Relaxed structures: Ti3Mo2

In Ti3Mo2, every Ti atom was replaced by V or Nb. Each began in the structure of Ti3Mo2, and the atoms and the lattice relaxed within its symmetry.

Ti3Mo2 (I4/mmm), relaxed in r2SCAN (our DFT code):
{"group": "I4/mmm", "cell": {"a": 3.23, "c": 15.527}, "sites": [["Mo", "4e", 0, 0, 0.3969], ["Ti", "2a", 0, 0, 0], ["Ti", "4e", 0, 0, 0.1896]]}

Ti3Mo2 (I4/mmm), relaxed in PBEsol (our DFT code):
{"group": "I4/mmm", "cell": {"a": 3.189, "c": 15.429}, "sites": [["Mo", "4e", 0, 0, 0.3973], ["Ti", "2a", 0, 0, 0], ["Ti", "4e", 0, 0, 0.191]]}

Ti3Mo2 (I4/mmm), relaxed in LDA (VASP):
{"group": "I4/mmm", "cell": {"a": 3.159, "c": 15.238}, "sites": [["Mo", "4e", 0, 0, 0.3971], ["Ti", "2a", 0, 0, 0], ["Ti", "4e", 0, 0, 0.1919]]}

Ti3Mo2 (I4/mmm), relaxed in vdW-DF3-opt1 (Quantum ESPRESSO):
{"group": "I4/mmm", "cell": {"a": 3.198, "c": 15.407}, "sites": [["Mo", "4e", 0, 0, 0.397], ["Ti", "2a", 0, 0, 0], ["Ti", "4e", 0, 0, 0.1913]]}

Ti3Mo2 (I4/mmm), relaxed in r2SCAN+D3(BJ) (our DFT code):
{"group": "I4/mmm", "cell": {"a": 3.209, "c": 15.397}, "sites": [["Mo", "4e", 0, 0, 0.3967], ["Ti", "2a", 0, 0, 0], ["Ti", "4e", 0, 0, 0.1905]]}

Ti3Mo2 (I4/mmm), relaxed in HSE12+SOC (our DFT code):
{"group": "I4/mmm", "cell": {"a": 3.239, "c": 15.451}, "sites": [["Mo", "4e", 0, 0, 0.3963], ["Ti", "2a", 0, 0, 0], ["Ti", "4e", 0, 0, 0.1868]]}

Ti3Mo2 (I4/mmm), relaxed in HSE06 (our DFT code):
{"group": "I4/mmm", "cell": {"a": 3.232, "c": 15.519}, "sites": [["Mo", "4e", 0, 0, 0.3967], ["Ti", "2a", 0, 0, 0], ["Ti", "4e", 0, 0, 0.1868]]}

V3Mo2 (I4/mmm), relaxed in PBEsol (our DFT code):
{"group": "I4/mmm", "cell": {"a": 3.026, "c": 15.051}, "sites": [["Mo", "4e", 0, 0, 0.3985], ["V", "2a", 0, 0, 0], ["V", "4e", 0, 0, 0.2002]]}

V3Mo2 (I4/mmm), relaxed in vdW-DF3-opt1 (Quantum ESPRESSO):
{"group": "I4/mmm", "cell": {"a": 3.032, "c": 15.083}, "sites": [["Mo", "4e", 0, 0, 0.3985], ["V", "2a", 0, 0, 0], ["V", "4e", 0, 0, 0.2004]]}

V3Mo2 (I4/mmm), relaxed in r2SCAN+D3(BJ) (our DFT code):
{"group": "I4/mmm", "cell": {"a": 3.031, "c": 15.066}, "sites": [["Mo", "4e", 0, 0, 0.3985], ["V", "2a", 0, 0, 0], ["V", "4e", 0, 0, 0.2001]]}

V3Mo2 (I4/mmm), relaxed in HSE12+SOC (our DFT code):
{"group": "I4/mmm", "cell": {"a": 3.035, "c": 14.98}, "sites": [["Mo", "4e", 0, 0, 0.3985], ["V", "2a", 0, 0, 0], ["V", "4e", 0, 0, 0.2002]]}

V3Mo2 (I4/mmm), relaxed in HSE06 (our DFT code):
{"group": "I4/mmm", "cell": {"a": 3.04, "c": 14.99}, "sites": [["Mo", "4e", 0, 0, 0.3985], ["V", "2a", 0, 0, 0], ["V", "4e", 0, 0, 0.2001]]}

Nb3Mo2 (I4/mmm), relaxed in LDA (VASP):
{"group": "I4/mmm", "cell": {"a": 3.187, "c": 15.967}, "sites": [["Mo", "4e", 0, 0, 0.4], ["Nb", "2a", 0, 0, 0], ["Nb", "4e", 0, 0, 0.1966]]}

Nb3Mo2 (I4/mmm), relaxed in vdW-DF3-opt1 (Quantum ESPRESSO):
{"group": "I4/mmm", "cell": {"a": 3.216, "c": 16.114}, "sites": [["Mo", "4e", 0, 0, 0.4001], ["Nb", "2a", 0, 0, 0], ["Nb", "4e", 0, 0, 0.1965]]}

Nb3Mo2 (I4/mmm), relaxed in r2SCAN+D3(BJ) (our DFT code):
{"group": "I4/mmm", "cell": {"a": 3.216, "c": 16.116}, "sites": [["Mo", "4e", 0, 0, 0.4], ["Nb", "2a", 0, 0, 0], ["Nb", "4e", 0, 0, 0.1961]]}

Nb3Mo2 (I4/mmm), relaxed in HSE12+SOC (our DFT code):
{"group": "I4/mmm", "cell": {"a": 3.213, "c": 16.146}, "sites": [["Mo", "4e", 0, 0, 0.4], ["Nb", "2a", 0, 0, 0], ["Nb", "4e", 0, 0, 0.1952]]}

V3Mo2 (I4/mmm), held on the lattice of Ti3Mo2, relaxed in r2SCAN (our DFT code):
{"group": "I4/mmm", "cell": {"a": 3.23, "c": 15.527}, "sites": [["Mo", "4e", 0, 0, 0.398], ["V", "2a", 0, 0, 0], ["V", "4e", 0, 0, 0.1975]]}

V3Mo2 (I4/mmm), held on the lattice of Ti3Mo2, relaxed in PBEsol (our DFT code):
{"group": "I4/mmm", "cell": {"a": 3.189, "c": 15.428}, "sites": [["Mo", "4e", 0, 0, 0.3982], ["V", "2a", 0, 0, 0], ["V", "4e", 0, 0, 0.198]]}

V3Mo2 (I4/mmm), held on the lattice of Ti3Mo2, relaxed in vdW-DF3-opt1 (Quantum ESPRESSO):
{"group": "I4/mmm", "cell": {"a": 3.198, "c": 15.407}, "sites": [["Mo", "4e", 0, 0, 0.3981], ["V", "2a", 0, 0, 0], ["V", "4e", 0, 0, 0.1983]]}

V3Mo2 (I4/mmm), held on the lattice of Ti3Mo2, relaxed in r2SCAN+D3(BJ) (our DFT code):
{"group": "I4/mmm", "cell": {"a": 3.209, "c": 15.399}, "sites": [["Mo", "4e", 0, 0, 0.398], ["V", "2a", 0, 0, 0], ["V", "4e", 0, 0, 0.1979]]}

V3Mo2 (I4/mmm), held on the lattice of Ti3Mo2, relaxed in HSE12+SOC (our DFT code):
{"group": "I4/mmm", "cell": {"a": 3.238, "c": 15.463}, "sites": [["Mo", "4e", 0, 0, 0.3976], ["V", "2a", 0, 0, 0], ["V", "4e", 0, 0, 0.1973]]}

V3Mo2 (I4/mmm), held on the lattice of Ti3Mo2, relaxed in HSE06 (our DFT code):
{"group": "I4/mmm", "cell": {"a": 3.232, "c": 15.522}, "sites": [["Mo", "4e", 0, 0, 0.3978], ["V", "2a", 0, 0, 0], ["V", "4e", 0, 0, 0.1972]]}
